Triclinic Bi3Sb3Se4S2Te3 from first principles

This crystal was derived from Bi2Se2Te (R-3m) by replacing 33.3% of the Se by S in an ordered pattern, then rearranging the S and Se atoms into a pattern of space group P-1, then replacing 50% of the Bi by Sb in an ordered pattern.

The geometry is from HSE06+D3 (VASP, 450 eV cutoff). Values from r2SCAN+D3(BJ) (VASP) follow a separate relaxation.

Computing times, on virtual CPUs of a shared Intel Xeon server
Method | k-points | One run
HSE06+D3 (VASP) | 2×2×2 | 6.4 min on 16 CPUs
r2SCAN+D3(BJ) (VASP) | 4×4×3 | 4 min on 6 CPUs
r2SCAN-L (VASP) | 4×4×3 | 8.1 min on 2 CPUs
r2SCAN (VASP) | 4×4×3 | 11 min on 1 CPU
B3LYP (VASP) | 2×3×2 | 4.9 min on 16 CPUs
One run is the wall time to compute the 15-atom cell from scratch, at fixed geometry with those k-points, plus any analysis of its bands, orbitals and charges, which differs between methods. Semilocal runs correct the energies, forces and stresses of HSE06+D3 (VASP) for a coarse k-mesh, and a single run's time leaves them out.

Spin-orbit coupling is left out of the properties listed below, though the crystal holds Bi, Sb and Te. The formation energy's elemental references include the S8 molecule. HSE06+D3 (VASP): In tests on layered crystals, this functional mostly had a layer's own lattice within 1%, but put the layers 2 to 3% too far apart. The HSE06+D3 k-mesh is coarse, which can put its gap about 0.05 eV off.

The crystal is triclinic (P1). Its primitive cell in fractional coordinates:
a, b, c = 7.15, 7.136, 10.231 Å; α, β, γ = 103.29°, 96.69°, 60.19°
S 0.9821 0.2418 0.6631
S 0.3303 0.101 0.3508
Se 0.3352 0.5304 0.6469
Se 0.6785 0.8833 0.6456
Se 0.6556 0.4693 0.3666
Se 0.015 0.792 0.3671
Te 0.9979 0.0003 0.0059
Te 0.3347 0.3369 0.0007
Te 0.6655 0.6677 0.0014
Bi 0.6653 0.0714 0.2135
Bi 0.005 0.3963 0.2125
Bi 0.333 0.938 0.7977
Sb 0.3311 0.7492 0.2218
Sb 0.6691 0.2657 0.7925
Sb 0.9974 0.5902 0.7922

Band gap (eV): HSE06+D3 gives 1.18, r2SCAN+D3(BJ) gives 0.82
Formation energy (eV/atom): r2SCAN+D3(BJ) gives −0.272
Volume per atom (Å³): HSE06+D3 gives 29.39, r2SCAN+D3(BJ) gives 29.26

The hybrid B3LYP in the program VASP disagrees on the band gap, giving 1.57 eV. Rev-vdW-DF2 in the program VASP disagrees on the band gap, giving 0.48 eV.

At 0 K, the machine-learned potential PET-OMat-S+D3(BJ) finds no imaginary vibration in a supercell of 60 atoms.